Relaxed structures: Ba2BiTaO6

Hydrostatic pressure was applied to Ba2BiTaO6. The atoms and the lattice relaxed at each pressure.

Ba2BiTaO6 (R-3), relaxed in HSE06 (VASP):
{"group": "R-3", "cell": {"a": 6.079, "c": 14.696}, "sites": [["Ba", "6c", 0, 0, 0.2513], ["Bi", "3a", 0, 0, 0], ["O", "18f", 0.0299, 0.4602, 0.2446], ["Ta", "3b", 0, 0, 0.5]]}

Ba2BiTaO6 (R-3), relaxed in vdW-DF-cx (VASP):
{"group": "R-3", "cell": {"a": 6.088, "c": 14.615}, "sites": [["Ba", "6c", 0, 0, 0.2515], ["Bi", "3a", 0, 0, 0], ["O", "18f", 0.0305, 0.4552, 0.2451], ["Ta", "3b", 0, 0, 0.5]]}

Ba2BiTaO6 (R-3), at 2 GPa, relaxed in HSE06 (VASP):
{"group": "R-3", "cell": {"a": 6.054, "c": 14.607}, "sites": [["Ba", "6c", 0, 0, 0.2512], ["Bi", "3a", 0, 0, 0], ["O", "18f", 0.0297, 0.4588, 0.2448], ["Ta", "3b", 0, 0, 0.5]]}

Ba2BiTaO6 (R-3), at 2 GPa, relaxed in PBEsol (GPAW):
{"group": "R-3", "cell": {"a": 6.059, "c": 14.531}, "sites": [["Ba", "6c", 0, 0, 0.2514], ["Bi", "3a", 0, 0, 0], ["O", "18f", 0.0299, 0.4565, 0.2453], ["Ta", "3b", 0, 0, 0.5]]}

Ba2BiTaO6 (R-3), at 2 GPa, relaxed in r2SCAN (VASP):
{"group": "R-3", "cell": {"a": 6.075, "c": 14.632}, "sites": [["Ba", "6c", 0, 0, 0.2511], ["Bi", "3a", 0, 0, 0], ["O", "18f", 0.0297, 0.4594, 0.2448], ["Ta", "3b", 0, 0, 0.5]]}

Ba2BiTaO6 (R-3), at 4 GPa, relaxed in HSE06 (VASP):
{"group": "R-3", "cell": {"a": 6.032, "c": 14.521}, "sites": [["Ba", "6c", 0, 0, 0.2511], ["Bi", "3a", 0, 0, 0], ["O", "18f", 0.0295, 0.4575, 0.2449], ["Ta", "3b", 0, 0, 0.5]]}

Ba2BiTaO6 (R-3), at 4 GPa, relaxed in PBEsol (GPAW):
{"group": "R-3", "cell": {"a": 6.037, "c": 14.441}, "sites": [["Ba", "6c", 0, 0, 0.2512], ["Bi", "3a", 0, 0, 0], ["O", "18f", 0.0298, 0.4552, 0.2455], ["Ta", "3b", 0, 0, 0.5]]}

Ba2BiTaO6 (R-3), at 4 GPa, relaxed in r2SCAN (VASP):
{"group": "R-3", "cell": {"a": 6.052, "c": 14.546}, "sites": [["Ba", "6c", 0, 0, 0.251], ["Bi", "3a", 0, 0, 0], ["O", "18f", 0.0296, 0.4581, 0.245], ["Ta", "3b", 0, 0, 0.5]]}

Ba2BiTaO6 (R-3), at 6 GPa, relaxed in HSE06 (VASP):
{"group": "R-3", "cell": {"a": 6.011, "c": 14.439}, "sites": [["Ba", "6c", 0, 0, 0.251], ["Bi", "3a", 0, 0, 0], ["O", "18f", 0.0294, 0.4562, 0.2451], ["Ta", "3b", 0, 0, 0.5]]}

Ba2BiTaO6 (R-3), at 6 GPa, relaxed in PBEsol (GPAW):
{"group": "R-3", "cell": {"a": 6.016, "c": 14.355}, "sites": [["Ba", "6c", 0, 0, 0.2511], ["Bi", "3a", 0, 0, 0], ["O", "18f", 0.0297, 0.4541, 0.2457], ["Ta", "3b", 0, 0, 0.5]]}

Ba2BiTaO6 (R-3), at 6 GPa, relaxed in vdW-DF-cx (VASP):
{"group": "R-3", "cell": {"a": 6.022, "c": 14.343}, "sites": [["Ba", "6c", 0, 0, 0.251], ["Bi", "3a", 0, 0, 0], ["O", "18f", 0.0302, 0.4516, 0.2458], ["Ta", "3b", 0, 0, 0.5]]}
